Relaxed structures: Nb3Ru

The outermost plane of Nb on both faces of a (010) film of Nb3Ru was replaced by V, Mo or Ta. The film has 16 atoms in its cell. They relaxed, at the in-plane lattice that an earlier step gave it.

A (010) film of Nb3Ru, about 9 Å thick ({110} on the underlying cubic axes), relaxed in PBEsol:
16
Lattice="9.079 0 0 0 3.1962 0 0 0 19.7735" pbc="T T F"
Nb 2.209 0 6.505
Nb 6.87 0 6.505
Nb 4.54 1.598 6.545
Ru 0 1.598 6.742
Ru 4.54 0 8.706
Nb 0 0 8.765
Nb 2.31 1.598 8.76
Nb 6.769 1.598 8.76
Nb 2.229 0 11.013
Nb 6.85 0 11.013
Nb 4.54 1.598 11.008
Ru 0 1.598 11.068
Ru 4.54 0 13.032
Nb 0 0 13.229
Nb 2.331 1.598 13.268
Nb 6.748 1.598 13.268

A (010) film of Nb3Ru, about 9 Å thick ({110} on the underlying cubic axes), relaxed in r2SCAN:
16
Lattice="9.079 0 0 0 3.1962 0 0 0 19.7735" pbc="T T F"
Nb 2.206 0 6.448
Nb 6.873 0 6.448
Nb 4.54 1.598 6.484
Ru 0 1.598 6.704
Nb 0 0 8.747
Ru 4.54 0 8.693
Nb 2.32 1.598 8.746
Nb 6.759 1.598 8.746
Nb 2.22 0 11.028
Nb 6.859 0 11.028
Nb 4.54 1.598 11.027
Ru 0 1.598 11.08
Ru 4.54 0 13.069
Nb 0 0 13.29
Nb 2.334 1.598 13.326
Nb 6.745 1.598 13.326

A (010) film of Nb3Ru, about 9 Å thick ({110} on the underlying cubic axes), with V for the outermost Nb, relaxed in PBEsol:
16
Lattice="9.079 0 0 0 3.1962 0 0 0 19.7636" pbc="T T F"
V 2.244 0 6.712
V 6.835 0 6.712
Ru 0 1.598 6.787
V 4.54 1.598 6.814
Ru 4.54 0 8.684
Nb 2.304 1.598 8.734
Nb 6.775 1.598 8.734
Nb 0 0 8.752
Nb 2.236 0 11.03
Nb 6.843 0 11.03
Nb 4.54 1.598 11.012
Ru 0 1.598 11.079
V 0 0 12.95
Ru 4.54 0 12.976
V 2.295 1.598 13.052
V 6.784 1.598 13.052

A (010) film of Nb3Ru, about 9 Å thick ({110} on the underlying cubic axes), with V for the outermost Nb, relaxed in r2SCAN:
16
Lattice="9.079 0 0 0 3.1962 0 0 0 19.7636" pbc="T T F"
V 2.311 0 6.666
V 6.768 0 6.666
Ru 0 1.598 6.755
V 4.54 1.598 6.753
Nb 0 0 8.695
Ru 4.54 0 8.72
Nb 2.332 1.598 8.721
Nb 6.747 1.598 8.721
Nb 2.208 0 11.043
Nb 6.871 0 11.043
Ru 0 1.598 11.044
Nb 4.54 1.598 11.069
V 0 0 13.011
Ru 4.54 0 13.009
V 2.228 1.598 13.098
V 6.851 1.598 13.098

A (010) film of Nb3Ru, about 9 Å thick ({110} on the underlying cubic axes), with Mo for the outermost Nb, relaxed in PBEsol:
16
Lattice="9.079 0 0 0 3.1962 0 0 0 19.7636" pbc="T T F"
Mo 2.427 0 6.643
Mo 6.652 0 6.643
Mo 4.54 1.598 6.586
Ru 0 1.598 6.77
Nb 0 0 8.683
Nb 2.341 1.598 8.739
Nb 6.738 1.598 8.739
Ru 4.54 0 8.778
Nb 2.199 0 11.025
Nb 6.88 0 11.025
Ru 0 1.598 10.986
Nb 4.54 1.598 11.081
Ru 4.54 0 12.994
Mo 2.113 1.598 13.121
Mo 6.966 1.598 13.121
Mo 0 0 13.178

A (010) film of Nb3Ru, about 9 Å thick ({110} on the underlying cubic axes), with Mo for the outermost Nb, relaxed in r2SCAN:
16
Lattice="9.079 0 0 0 3.1962 0 0 0 19.7636" pbc="T T F"
Mo 4.54 1.598 6.53
Mo 2.429 0 6.594
Mo 6.65 0 6.594
Ru 0 1.598 6.745
Nb 0 0 8.67
Nb 2.352 1.598 8.721
Nb 6.727 1.598 8.721
Ru 4.54 0 8.766
Nb 2.187 0 11.042
Nb 6.892 0 11.042
Ru 0 1.598 10.998
Nb 4.54 1.598 11.094
Ru 4.54 0 13.019
Mo 0 0 13.233
Mo 2.11 1.598 13.17
Mo 6.969 1.598 13.17

A (010) film of Nb3Ru, about 9 Å thick ({110} on the underlying cubic axes), with Ta for the outermost Nb, relaxed in PBEsol:
16
Lattice="9.079 0 0 0 3.1962 0 0 0 19.7636" pbc="T T F"
Ta 2.152 0 6.498
Ta 6.927 0 6.498
Ta 4.54 1.598 6.587
Ru 0 1.598 6.689
Ru 4.54 0 8.681
Nb 0 0 8.77
Nb 2.289 1.598 8.759
Nb 6.79 1.598 8.759
Nb 2.251 0 11.004
Nb 6.828 0 11.004
Nb 4.54 1.598 10.994
Ru 0 1.598 11.082
Ru 4.54 0 13.074
Ta 0 0 13.176
Ta 2.387 1.598 13.265
Ta 6.692 1.598 13.265

A (010) film of Nb3Ru, about 9 Å thick ({110} on the underlying cubic axes), with Ta for the outermost Nb, relaxed in r2SCAN:
16
Lattice="9.079 0 0 0 3.1962 0 0 0 19.7636" pbc="T T F"
Ta 2.145 0 6.447
Ta 6.935 0 6.447
Ta 4.54 1.598 6.536
Ru 0 1.598 6.65
Ru 4.54 0 8.659
Nb 2.295 1.598 8.744
Nb 6.784 1.598 8.744
Nb 0 0 8.752
Nb 2.244 0 11.02
Nb 6.835 0 11.02
Nb 4.54 1.598 11.011
Ru 0 1.598 11.104
Ru 4.54 0 13.113
Ta 0 0 13.228
Ta 2.395 1.598 13.317
Ta 6.684 1.598 13.317
